Relaxed structures: ScGaAl2O6

The amount of Cl in ScGaAl2O6 was varied, by putting it in place of one O atom (next to 1 Al and 3 Ga) in cells of 40 and 10 atoms. In each cell the atoms and the lattice relaxed.

Cl substituting for O (next to 1 Al and 3 Ga) in ScGaAl2O6 (P-3m1), 4.17% Cl, relaxed in r2SCAN (VASP):
{"group": "P3m1", "cell": {"a": 6.337, "c": 11.97}, "sites": [["Al", "1a", 0, 0, 0.2207], ["Al", "1c", "2/3", "1/3", 0.7562], ["Al", "3d", 0.1673, 0.3345, 0.7496], ["Al", "3d", 0.5008, 0.0017, 0.2512], ["Cl", "1a", 0, 0, 0.4085], ["Ga", "1b", "1/3", "2/3", 0.4984], ["Ga", "3d", 0.3563, 0.1782, 0.5164], ["O", "1a", 0, 0, 0.0758], ["O", "1b", "1/3", "2/3", 0.2542], ["O", "1b", "1/3", "2/3", 0.7482], ["O", "1c", "2/3", "1/3", 0.5966], ["O", "1c", "2/3", "1/3", 0.9097], ["O", "3d", 0.0006, 0.5003, 0.0886], ["O", "3d", 0.164, 0.3281, 0.5879], ["O", "3d", 0.1682, 0.3364, 0.908], ["O", "3d", 0.3299, 0.1649, 0.2431], ["O", "3d", 0.3344, 0.1672, 0.7519], ["O", "3d", 0.5058, 0.0116, 0.4189], ["Sc", "1b", "1/3", "2/3", 0.0008], ["Sc", "3d", 0.3362, 0.1681, 0.9946]]}

Cl substituting for O (next to 1 Al and 3 Ga) in ScGaAl2O6 (P-3m1), 4.17% Cl, relaxed in PBEsol (VASP):
{"group": "P3m1", "cell": {"a": 6.342, "c": 11.96}, "sites": [["Al", "1a", 0, 0, 0.2197], ["Al", "1c", "2/3", "1/3", 0.7568], ["Al", "3d", 0.1674, 0.3347, 0.7503], ["Al", "3d", 0.5009, 0.0018, 0.2509], ["Cl", "1a", 0, 0, 0.4082], ["Ga", "1b", "1/3", "2/3", 0.4981], ["Ga", "3d", 0.3559, 0.178, 0.5164], ["O", "1a", 0, 0, 0.0742], ["O", "1b", "1/3", "2/3", 0.2538], ["O", "1b", "1/3", "2/3", 0.7483], ["O", "1c", "2/3", "1/3", 0.5966], ["O", "1c", "2/3", "1/3", 0.9107], ["O", "3d", 0.0003, 0.5001, 0.0878], ["O", "3d", 0.1642, 0.3283, 0.5878], ["O", "3d", 0.1684, 0.3369, 0.909], ["O", "3d", 0.3296, 0.1648, 0.2428], ["O", "3d", 0.3343, 0.1671, 0.7525], ["O", "3d", 0.5056, 0.0111, 0.4189], ["Sc", "1b", "1/3", "2/3", 0.0015], ["Sc", "3d", 0.3363, 0.1682, 0.9944]]}

Cl substituting for O (next to 1 Al and 3 Ga) in ScGaAl2O6 (P-3m1), 16.7% Cl, spin-polarized, relaxed in r2SCAN (VASP):
10
Lattice="3.2323 0 0 -1.6161 2.7992 0 0 0 13.0035" pbc="T T T"
O 0 1.866 0.89
O 0 0 2.742
Al 0 1.866 2.753
Cl 0 1.866 5.081
Ga 0 0 7.208
O 1.616 0.933 8.096
O 0 0 9.993
Al 1.616 0.933 10.006
O 1.616 0.933 11.86
Sc 0 0 12.89

Cl substituting for O (next to 1 Al and 3 Ga) in ScGaAl2O6 (P-3m1), 16.7% Cl, spin-polarized, relaxed in PBEsol (VASP):
10
Lattice="3.2319 0 0 -1.616 2.7989 0 0 0 12.9554" pbc="T T T"
O 0 1.866 0.88
Al 0 1.866 2.736
O 0 0 2.755
Cl 0 1.866 5.094
Ga 0 0 7.159
O 1.616 0.933 8.045
O 0 0 9.972
Al 1.616 0.933 9.961
O 1.616 0.933 11.827
Sc 0 0 12.826
